Relaxed structures: Ag3Sn

A uniaxial stress strained Ag3Sn along [001]. Positive strain is tensile. The atoms and the rest of the lattice relaxed, so that the only stress is the imposed one.

Ag3Sn (Pmmn), -1.6% uniaxial strain along [001], relaxed in PBE (VASP):
{"group": "Pmmn", "origin": 2, "cell": {"a": 4.906, "b": 6.148, "c": 5.136}, "sites": [["Ag", "2b", 0.25, 0.75, 0.6749], ["Ag", "4e", 0.25, 0.5007, 0.1666], ["Sn", "2a", 0.25, 0.25, 0.6725]]}

Ag3Sn (Pmmn), -0.8% uniaxial strain along [001], relaxed in PBE (VASP):
{"group": "Pmmn", "origin": 2, "cell": {"a": 4.897, "b": 6.119, "c": 5.177}, "sites": [["Ag", "2b", 0.25, 0.75, 0.6748], ["Ag", "4e", 0.25, 0.5007, 0.1657], ["Sn", "2a", 0.25, 0.25, 0.671]]}

Ag3Sn (Pmmn), +0.8% uniaxial strain along [001], relaxed in PBE (VASP):
{"group": "Pmmn", "origin": 2, "cell": {"a": 4.883, "b": 6.058, "c": 5.261}, "sites": [["Ag", "2b", 0.25, 0.75, 0.675], ["Ag", "4e", 0.25, 0.5007, 0.1633], ["Sn", "2a", 0.25, 0.25, 0.6674]]}

Ag3Sn (Pmmn), +1.6% uniaxial strain along [001], relaxed in PBE (VASP):
{"group": "Pmmn", "origin": 2, "cell": {"a": 4.874, "b": 6.027, "c": 5.303}, "sites": [["Ag", "2b", 0.25, 0.75, 0.6756], ["Ag", "4e", 0.25, 0.5008, 0.1621], ["Sn", "2a", 0.25, 0.25, 0.6651]]}

Ag3Sn (Pmmn), +1.6% uniaxial strain along [001], other dimensions held, relaxed in PBE (VASP):
{"group": "Pmmn", "origin": 2, "cell": {"a": 4.889, "b": 6.09, "c": 5.303}, "sites": [["Ag", "2b", 0.25, 0.75, 0.6763], ["Ag", "4e", 0.25, 0.5007, 0.1629], ["Sn", "2a", 0.25, 0.25, 0.6664]]}
